Relaxed structures: Cd3ZnS2Se2

In Cd3ZnS2Se2, one Zn atom in 4 was replaced by Mg, Ga or Ag. All runs used one cell of 32 atoms, in which the atoms and the lattice relaxed.

Mg substituting for Zn in Cd3ZnS2Se2 (P3m1), 1 in 4, relaxed in r2SCAN (VASP):
{"group": "P3m1", "cell": {"a": 8.331, "c": 13.747}, "sites": [["Cd", "1a", 0, 0, 0.002], ["Cd", "1c", "2/3", "1/3", 0.253], ["Cd", "1c", "2/3", "1/3", 0.7322], ["Cd", "3d", 0.1668, 0.3335, 0.2495], ["Cd", "3d", 0.1688, 0.3376, 0.7372], ["Cd", "3d", 0.5006, 0.0012, 0.0048], ["Mg", "1a", 0, 0, 0.5082], ["S", "1c", "2/3", "1/3", 0.0681], ["S", "1c", "2/3", "1/3", 0.5478], ["S", "3d", 0.1665, 0.333, 0.0649], ["S", "3d", 0.1717, 0.3433, 0.5518], ["Se", "1a", 0, 0, 0.3224], ["Se", "1a", 0, 0, 0.8086], ["Se", "3d", 0.0013, 0.5007, 0.3257], ["Se", "3d", 0.5015, 0.0031, 0.8121], ["Zn", "3d", 0.0037, 0.5019, 0.5043]]}

Mg substituting for Zn in Cd3ZnS2Se2 (P3m1), 1 in 4, relaxed in PBEsol (VASP):
{"group": "P3m1", "cell": {"a": 8.272, "c": 13.632}, "sites": [["Cd", "1a", 0, 0, 0.0018], ["Cd", "1c", "2/3", "1/3", 0.2524], ["Cd", "1c", "2/3", "1/3", 0.7318], ["Cd", "3d", 0.1668, 0.3336, 0.2491], ["Cd", "3d", 0.169, 0.3381, 0.7371], ["Cd", "3d", 0.5005, 0.0011, 0.0051], ["Mg", "1a", 0, 0, 0.5096], ["S", "1c", "2/3", "1/3", 0.0677], ["S", "1c", "2/3", "1/3", 0.5474], ["S", "3d", 0.1664, 0.3328, 0.0646], ["S", "3d", 0.1725, 0.3451, 0.552], ["Se", "1a", 0, 0, 0.3221], ["Se", "1a", 0, 0, 0.8082], ["Se", "3d", 0.0012, 0.5006, 0.3255], ["Se", "3d", 0.5017, 0.0034, 0.8122], ["Zn", "3d", 0.0035, 0.5018, 0.505]]}

Ga substituting for Zn in Cd3ZnS2Se2 (P3m1), 1 in 4, spin-polarized, relaxed in r2SCAN (VASP):
{"group": "P3m1", "cell": {"a": 8.358, "c": 13.699}, "sites": [["Cd", "1a", 0, 0, 0.0017], ["Cd", "1c", "2/3", "1/3", 0.2502], ["Cd", "1c", "2/3", "1/3", 0.7335], ["Cd", "3d", 0.0002, 0.5001, 0.005], ["Cd", "3d", 0.1668, 0.3337, 0.251], ["Cd", "3d", 0.1683, 0.3367, 0.7366], ["Ga", "1a", 0, 0, 0.5128], ["S", "1c", "2/3", "1/3", 0.0655], ["S", "1c", "2/3", "1/3", 0.5479], ["S", "3d", 0.166, 0.3321, 0.0657], ["S", "3d", 0.1739, 0.3478, 0.5503], ["Se", "1a", 0, 0, 0.3282], ["Se", "1a", 0, 0, 0.8079], ["Se", "3d", 0.5003, 0.0006, 0.3247], ["Se", "3d", 0.501, 0.002, 0.8114], ["Zn", "3d", 0.0017, 0.5009, 0.5038]]}

Ga substituting for Zn in Cd3ZnS2Se2 (P3m1), 1 in 4, spin-polarized, relaxed in PBEsol (VASP):
{"group": "P3m1", "cell": {"a": 8.292, "c": 13.596}, "sites": [["Cd", "1a", 0, 0, 0.0022], ["Cd", "1c", "2/3", "1/3", 0.2497], ["Cd", "1c", "2/3", "1/3", 0.7339], ["Cd", "3d", 0.0002, 0.5001, 0.0051], ["Cd", "3d", 0.1672, 0.3344, 0.2504], ["Cd", "3d", 0.1681, 0.3363, 0.7365], ["Ga", "1a", 0, 0, 0.5121], ["S", "1c", "2/3", "1/3", 0.0652], ["S", "1c", "2/3", "1/3", 0.5483], ["S", "3d", 0.1662, 0.3323, 0.0654], ["S", "3d", 0.1729, 0.3459, 0.5503], ["Se", "1a", 0, 0, 0.3266], ["Se", "1a", 0, 0, 0.8083], ["Se", "3d", 0.5004, 0.0007, 0.3249], ["Se", "3d", 0.5009, 0.0017, 0.8115], ["Zn", "3d", 0.0007, 0.5004, 0.5048]]}

Ag substituting for Zn in Cd3ZnS2Se2 (P3m1), 1 in 4, relaxed in r2SCAN (VASP):
{"group": "P3m1", "cell": {"a": 8.3, "c": 13.82}, "sites": [["Ag", "1a", 0, 0, 0.516], ["Cd", "1a", 0, 0, 0.0007], ["Cd", "1c", "2/3", "1/3", 0.2547], ["Cd", "1c", "2/3", "1/3", 0.7288], ["Cd", "3d", 0.1651, 0.3301, 0.2476], ["Cd", "3d", 0.1692, 0.3384, 0.7346], ["Cd", "3d", 0.5013, 0.0027, 0.004], ["S", "1c", "2/3", "1/3", 0.0701], ["S", "1c", "2/3", "1/3", 0.5464], ["S", "3d", 0.1667, 0.3334, 0.0641], ["S", "3d", 0.1757, 0.3514, 0.5531], ["Se", "1a", 0, 0, 0.3233], ["Se", "1a", 0, 0, 0.8086], ["Se", "3d", 0.0033, 0.5016, 0.3262], ["Se", "3d", 0.5021, 0.0043, 0.8126], ["Zn", "3d", 0.0086, 0.5043, 0.5061]]}

Ag substituting for Zn in Cd3ZnS2Se2 (P3m1), 1 in 4, relaxed in PBEsol (VASP):
{"group": "P3m1", "cell": {"a": 8.225, "c": 13.717}, "sites": [["Ag", "1a", 0, 0, 0.5167], ["Cd", "1a", 0, 0, 0.0004], ["Cd", "1c", "2/3", "1/3", 0.2543], ["Cd", "1c", "2/3", "1/3", 0.7286], ["Cd", "3d", 0.1645, 0.3291, 0.2473], ["Cd", "3d", 0.1692, 0.3384, 0.7339], ["Cd", "3d", 0.5013, 0.0025, 0.0041], ["S", "1c", "2/3", "1/3", 0.07], ["S", "1c", "2/3", "1/3", 0.5462], ["S", "3d", 0.1666, 0.3332, 0.0641], ["S", "3d", 0.1742, 0.3484, 0.5526], ["Se", "1a", 0, 0, 0.3253], ["Se", "1a", 0, 0, 0.8086], ["Se", "3d", 0.0036, 0.5018, 0.3262], ["Se", "3d", 0.5021, 0.0042, 0.8127], ["Zn", "3d", 0.0078, 0.5039, 0.5067]]}
